Relaxed structures: LaYO3

In LaYO3, one La atom in 6 was replaced by Ca or Lu. All runs used one cell of 30 atoms, in which the atoms and the lattice relaxed.

Ca substituting for La in LaYO3 (Imma), 1 in 6, spin-polarized, relaxed in r2SCAN (VASP):
30
Lattice="-6.0041 0 0 0 -8.7082 0 3.0021 4.3541 8.8889" pbc="T T T"
Y 0 -8.678 0.019
Y 0 -4.384 0.019
La -3.002 -2.177 0.159
O 0 -6.531 0.934
O -4.506 -3.627 1.496
O -1.498 -3.627 1.496
O -4.506 -0.727 1.496
O -1.498 -0.727 1.496
O -3.002 -6.531 1.996
La 0 -2.177 2.767
Y -3.002 -4.284 2.972
Y -3.002 -0.07 2.972
La 0 -6.531 3.255
O -3.002 -2.177 3.787
O -4.491 -5.068 4.438
O -1.514 -5.068 4.438
O -4.491 0.714 4.438
O -1.514 0.714 4.438
O 0 -2.177 5.1
La -3.002 2.177 5.797
Y 0 -4.327 5.947
Y 0 -0.027 5.947
La -3.002 -2.177 6.149
O 0 2.177 6.722
O -1.526 -3.661 7.392
O 1.526 -3.661 7.392
O -1.526 -0.693 7.392
O 1.526 -0.693 7.392
O -3.002 2.177 8.096
Ca 0 -2.177 8.502

Ca substituting for La in LaYO3 (Imma), 1 in 6, spin-polarized, relaxed in PBEsol (VASP):
30
Lattice="-5.9471 0 0 0 -8.6342 0 2.9736 4.3171 8.8308" pbc="T T T"
Y 0 -8.602 0.006
Y 0 -4.349 0.006
La -2.974 -2.159 0.189
O 0 -6.476 0.904
O -4.468 -3.588 1.48
O -1.479 -3.588 1.48
O -4.468 -0.729 1.48
O -1.479 -0.729 1.48
O -2.974 -6.476 2.033
La 0 -2.159 2.752
Y -2.974 -4.337 2.914
Y -2.974 0.02 2.914
La 0 -6.476 3.21
O -2.974 -2.159 3.734
O -4.452 -5.028 4.422
O -1.495 -5.028 4.422
O -4.452 0.71 4.422
O -1.495 0.71 4.422
O 0 -2.159 5.071
La -2.974 2.159 5.742
Y 0 -4.292 5.921
Y 0 -0.025 5.921
La -2.974 -2.159 6.071
O 0 2.159 6.698
O -1.513 -3.614 7.345
O 1.513 -3.614 7.345
O -1.513 -0.704 7.345
O 1.513 -0.704 7.345
O -2.974 2.159 8.037
Ca 0 -2.159 8.517

Lu substituting for La in LaYO3 (Imma), 1 in 6, relaxed in r2SCAN (VASP):
30
Lattice="-5.9947 0 0 0 -8.6743 0 2.9973 4.3371 8.8187" pbc="T T T"
Y 0 -8.624 0.038
Y 0 -4.387 0.038
La -2.997 -2.169 0.193
O 0 -6.506 0.872
O -4.513 -3.61 1.487
O -1.482 -3.61 1.487
O -4.513 -0.727 1.487
O -1.482 -0.727 1.487
O -2.997 -6.506 1.854
La 0 -2.169 2.778
Y -2.997 -4.392 2.872
Y -2.997 0.055 2.872
La 0 -6.506 3.135
O -2.997 -2.169 3.757
O -4.482 -5.039 4.414
O -1.513 -5.039 4.414
O -4.482 0.701 4.414
O -1.513 0.701 4.414
O 0 -2.169 5.11
La -2.997 2.169 5.728
Y 0 -4.339 5.895
Y 0 0.002 5.895
La -2.997 -2.169 6.025
O 0 2.169 6.689
O -1.446 -3.58 7.414
O 1.446 -3.58 7.414
O -1.446 -0.757 7.414
O 1.446 -0.757 7.414
O -2.997 2.169 8
Lu 0 -2.169 8.452

Lu substituting for La in LaYO3 (Imma), 1 in 6, relaxed in PBEsol (VASP):
30
Lattice="-5.9459 0 0 0 -8.61 0 2.9729 4.305 8.7713" pbc="T T T"
Y 0 -8.561 0.037
Y 0 -4.354 0.037
La -2.973 -2.153 0.195
O 0 -6.458 0.866
O -4.475 -3.576 1.479
O -1.471 -3.576 1.479
O -4.475 -0.729 1.479
O -1.471 -0.729 1.479
O -2.973 -6.458 1.847
La 0 -2.153 2.761
Y -2.973 -4.359 2.858
Y -2.973 0.054 2.858
La 0 -6.458 3.124
O -2.973 -2.153 3.735
O -4.445 -5.01 4.391
O -1.501 -5.01 4.391
O -4.445 0.704 4.391
O -1.501 0.704 4.391
O 0 -2.153 5.081
La -2.973 2.153 5.695
Y 0 -4.307 5.863
Y 0 0.002 5.863
La -2.973 -2.153 5.999
O 0 2.153 6.653
O -1.438 -3.549 7.37
O 1.438 -3.549 7.37
O -1.438 -0.756 7.37
O 1.438 -0.756 7.37
O -2.973 2.153 7.96
Lu 0 -2.153 8.407
